Crystal record: NbW3Se7Te (P3m1)

The starting structure is that of WSe2 (P6_3/mmc), with 1/8 of the Se replaced by Te and 1/4 of the W replaced by Nb in one ordered arrangement.

The geometry is from r2SCAN+D3(BJ) (VASP, 450 eV cutoff) under symmetry constraints. Single-point runs followed with the hybrid HSE06+D3(BJ) (VASP). Values from rev-vdW-DF2 (VASP) follow a separate relaxation.

Computing times, on virtual CPUs of a shared Intel Xeon server
Method | k-points | One run
r2SCAN+D3(BJ) (VASP) | 12×12×1 | not given
r2SCAN+D3(BJ) (GPAW) | 12×12×1 | 12 min on 8 CPUs
rev-vdW-DF2 (VASP) | 12×12×1 | not given
OFR2 (VASP) | 12×12×1 | not given
r2SCAN (GPAW) | 12×12×1 | 8.4 min on 2 CPUs
HSE06+D3(BJ) (VASP) | 12×12×1 | not given
PBEsol+DMFT (w2dynamics) | 12×12×2 | not given
One run is the wall time to compute the 12-atom cell from scratch, at fixed geometry with those k-points, plus any analysis of its bands, orbitals and charges, which differs between methods. HSE06+D3(BJ) (VASP) takes its exact exchange from every second k-point along each axis. DMFT's k-points and times are for primitive cells, which can have fewer atoms, and one run covers its bands and all the iterations of its loop.

HSE06+D3(BJ) tends to make a metal's bands too wide and its moments too large, so a GGA is often nearer to measurement. The density of states is a broadened average over interpolated bands, and can be 20% or more from the value at the Fermi level itself.

The crystal is trigonal, P3m1 (No. 156), with a = 3.367 Å, c = 26.167 Å. Its sites are Se 1b (1/3, 2/3, 0.4390), 1c (2/3, 1/3, 0.1935), 1b (1/3, 2/3, 0.3135), 1c (2/3, 1/3, 0.0642), 1c (2/3, 1/3, 0.6861), 1b (1/3, 2/3, 0.8061), 1c (2/3, 1/3, 0.5607); Nb 1b (1/3, 2/3, 0.1289); Te 1b (1/3, 2/3, 0.9401); W 1c (2/3, 1/3, 0.3763), 1c (2/3, 1/3, 0.8681), 1b (1/3, 2/3, 0.6235).

Method | Formation energy (eV/atom) | Volume per atom (Å³) | Density of states within 0.4 eV of E_F (states/eV per atom)
r2SCAN+D3(BJ) | −0.623 | 21.40 | 0.25
HSE06+D3(BJ) | n/a | n/a | 0.20
rev-vdW-DF2 | −0.554 | 21.43 | 0.29

It has no band gap in r2SCAN+D3(BJ). It has none in HSE06+D3(BJ) either. The tight-binding model GFN1-xTB disagrees on the volume per atom, giving 18.61 Å³. Dynamical mean-field theory (PBEsol+DMFT in w2dynamics; U = 3 eV and J = 0.48 eV on Nb d; a static U of 3 eV on Se p and 2 eV on Te p) describes the paramagnet at 600 K. Such results depend on U and J, and some true Mott insulators stay metals. The paramagnet is a Fermi liquid. It has a mass enhancement of 1.1 and no large unscreened d moment.